Ca2Ni3Sn (R-3m)

Ca2Ni3Sn was built from Ca2Pt3Sn (R-3m) by replacing Pt by Ni.

Method
We optimised the atoms and lattice with plane-wave r2SCAN in our DFT code, keeping the symmetry. For comparison we relaxed it with PBEsol (our DFT code).

Computing times, on virtual CPUs of a shared Intel Xeon server
Method | k-points | One run
r2SCAN (our DFT code) | 8×8×8 | 59 s on 1 CPU
PBEsol (our DFT code) | 8×8×8 | 37 s on 1 CPU
MS2 (VASP) | 8×8×8 | not given
HSE06 (our DFT code) | 7×7×7 | 83 s on 4 CPUs
HISS+SOC (our DFT code) | 7×7×7 | 3.8 min on 16 CPUs
One run is the wall time to compute the 6-atom cell from scratch, at fixed geometry with those k-points, plus any analysis of its bands, orbitals and charges, which differs between methods.

The properties listed below are for a state with no moment on Ni. The plasma energy is the unscreened one, from the bands' slopes on the Fermi surface, which was sampled on a fine grid of its own, and not on the k-mesh. It is not the plasmon's energy, which is shifted by transitions between bands. Among metals that have been measured, Drude fits to optical data mostly come within 10% of such values for simple and noble metals. They are up to about 40% lower for transition metals and their compounds, and lower still for strongly correlated ones. The mean over directions is a root mean square, and can be far from the value in any one direction: here the values in the basal plane and along c differ by a factor of up to 1.6. The resistivity is only the part that phonons cause in a perfect, ordered crystal, by the Boltzmann equation with harmonic phonons and no thermal expansion. In tests, half of 74 compounds measured 1.1 to 2 times r2SCAN's value, or 1.2 to 2.1 times PBEsol's, in part from their defects. A quarter measured more, carbides often several times as much, and a few about a third less than was computed. The mean over directions is the inverse of the mean conductivity, and is near a polycrystal's value.

Structure
{"space_group": "R-3m (No. 166, hexagonal axes)", "abc_angstrom": [5.399, 5.399, 12.545], "angles": [90, 90, 120], "sites": [["Ca", "6c", 0, 0, 0.3767], ["Sn", "3a", 0, 0, 0], ["Ni", "9d", 0, 0.5, 0.5]]}

Properties
Method | Formation energy (eV/atom) | Volume per atom (Å³) | Resistivity from phonons at 300 K (mean over directions), in μΩ cm | Drude plasma energy (mean over directions), in eV
r2SCAN | −0.249 | 17.59 | 28.0 | 4.13
PBEsol | −0.299 | 17.18 | 23.3 | 4.12

It has no band gap in r2SCAN. It has none in HSE06 or HISS+SOC either.

Stability
At 0 K, r2SCAN finds no imaginary vibration in a supercell of 48 atoms, though the machine-learned potential SevenNet-l3i5 finds it unstable, with imaginary vibration at the zone centre (down to 31i cm⁻¹).